Trigonal Mg2PrNi9 from first principles

The starting structure is Materials Project mp-568529.

VASP relaxed the atoms and the lattice in PBE, with PBE PAW potentials (Mg, Ni_pv, Pr_3), a 520 eV cutoff, Gaussian smearing of 0.1 eV and 6×6×6 k-points along the computed cell's own vectors. The spins are collinear and spin–orbit coupling is left out, so no moment has an orbital part. An atom's moment is the part within a sphere round it, so the atoms' moments needn't add up to the cell's. In a test, a search of spin orders like the one below ended with antiparallel spins for three in four known antiferromagnets, and with parallel ones for seven in eight ferromagnets.

Computing times, on virtual CPUs of a shared Intel Xeon server
Method | k-points | Work | Runs | Total CPU time
PBE (VASP) | 6×6×6 | 1 cell of 12 atoms, relaxed | 6 | 13 h
A total includes any relaxation, mostly from another method's geometry, and further runs for band edges, spin states, other properties or references, whose cells and meshes can differ.

The 4f electrons of Pr are frozen in the core, as in Pr³⁺, so no computed moment includes theirs. By Hund's rules the free ion has 3.2 μB, from spin and orbit together, and a crystal's field can lower that. The PBE formation energy is against the pure elements, each relaxed by the same method, and has no fitted corrections. In a test on known compounds, such values lay typically 0.05 eV per atom from measured enthalpies, and over 0.18 in one case of ten. It doesn't show whether the crystal is stable against other compounds.

The crystal is trigonal, R-3m (No. 166, hexagonal axes), with a = 4.893 Å, c = 23.616 Å. These and the sites are of the conventional cell, and the computed one has 12 atoms.

Element | Site | Position | Spin moment in PBE, without the 4f electrons of Pr (μB)
Mg | 6c | 0, 0, 0.1446 | 0.00
Ni | 18h | 0.5014, 0.0029, 0.0853 | 0.33
Ni | 6c | 0, 0, 0.3336 | 0.28
Ni | 3b | 0, 0, 1/2 | 0.25
Pr | 3a | 0, 0, 0 | −0.03

Property | Method and value
Net spin moment of the 12-atom cell, without the 4f electrons of Pr | PBE gives 2.54 μB
Formation energy | PBE gives −0.240 eV/atom
Volume | PBE gives 13.60 Å³ per atom

In PBE the state given has parallel spins, and no gap or one of under 0.1 eV. Its spins started with sizes of 1.5 μB on Ni. The crystal was first relaxed from a start with parallel spins, and two other patterns of signs were then tried at that geometry. The first state is the one given. The nearest other had antiparallel spins that cancel, and lay 2 meV per atom of Ni above it. So small a difference leaves the true order open. The relaxation kept the symmetry of the atoms and their starting spins. Any distortions of under 0.02 Å were then averaged out.